Cs2SnF6 (Fm-3m)

This crystal was built from Tl2SiF6 (Fm-3m) by replacing Tl by Cs, then replacing Si by Sn.

Method
Our DFT code relaxed the cell in r2SCAN, with our DFT code's soft PAW datasets, plane waves to 500 eV, Gaussian smearing of 0.02 eV. That geometry also served for G0W0@PBEsol (VASP). A copy was also relaxed with PBEsol (our DFT code).

Computing times, on virtual CPUs of a shared Intel Xeon (Granite Rapids) server
Method | k-points | One run
r2SCAN (our DFT code) | 5×5×5 | 46 s on 1 CPU
PBEsol (our DFT code) | 5×5×5 | 24 s on 1 CPU
r2SCAN+D3(BJ)-ATM (our DFT code) | 5×5×5 | 18 s on 1 CPU
HSE06@PBE (GPAW) | 3×3×3 | not given
G0W0@PBEsol (VASP) | 2×2×2 | not given
One run is the wall time to compute the 9-atom cell from scratch, at fixed geometry with those k-points, plus any analysis of its bands, orbitals and charges, which differs between methods.

The G0W0@PBEsol gap is rough, as its k-mesh is coarse.

Structure
The crystal is cubic (Fm-3m). Its primitive cell in extended XYZ format, in Å:
9
Lattice="0 4.5835 4.5835 4.5835 0 4.5835 4.5835 4.5835 0" pbc="T T T"
F 4.584 4.584 7.193
F 4.584 7.193 4.584
F 4.584 1.974 4.584
F 4.584 4.584 1.974
F 7.193 4.584 4.584
F 1.974 4.584 4.584
Sn 0 0 0
Cs 2.292 2.292 2.292
Cs 6.875 6.875 6.875

Sn has 6 F at 1.97 Å.

Stability
At 0 K, r2SCAN finds no imaginary vibration at the zone centre.

Properties
Property | Method and value
Band gap (eV) | r2SCAN gives 6.78, G0W0@PBEsol gives 9.80, PBEsol gives 5.77
Formation energy (eV/atom) | r2SCAN gives −2.999, PBEsol gives −2.774
Volume per atom (Å³) | r2SCAN gives 21.40, PBEsol gives 21.25
Mean static permittivity | r2SCAN gives 5.8, PBEsol gives 7.2
Bulk modulus (GPa) | PBEsol gives 14
Harmonic-mean electron mass (m_e) | r2SCAN gives 0.687, PBEsol gives 0.705

In r2SCAN the gap is direct; the valence edge is mainly F p. LDA in the program GPAW disagrees on the volume per atom, giving 18.54 Å³.